Relaxed structures: HfZrS2Se2

Sheets with different numbers of (100) layers were taken from layered HfZrS2Se2, stacked as in the bulk. Indices refer to the conventional cell of the ordered crystal (Cm). On the hexagonal axes of the simpler crystal in which Zr and Hf aren't told apart, (100) is of the type {0001}. Each sheet stands free in vacuum, and its atoms and in-plane lattice relaxed.

A sheet of HfZrS2Se2 (Cm), 3 layers, relaxed in PBE+D3(BJ) (VASP):
18
Lattice="6.3625 0 0 0 3.6783 0 0 0 27.8597" pbc="T T F"
S 2.143 0 6.497
S 5.277 1.839 6.485
Zr 6.36 0 7.891
Hf 3.182 1.839 7.901
Se 4.23 0 9.536
Se 1.067 1.839 9.536
S 2.094 0 12.406
S 5.325 1.839 12.418
Hf -0.001 0 13.822
Zr 3.179 1.839 13.807
Se 4.246 0 15.453
Se 1.049 1.839 15.454
S 2.144 0 18.337
S 5.273 1.839 18.323
Zr 6.36 0 19.721
Hf 3.179 1.839 19.743
Se 4.23 0 21.377
Se 1.063 1.839 21.375
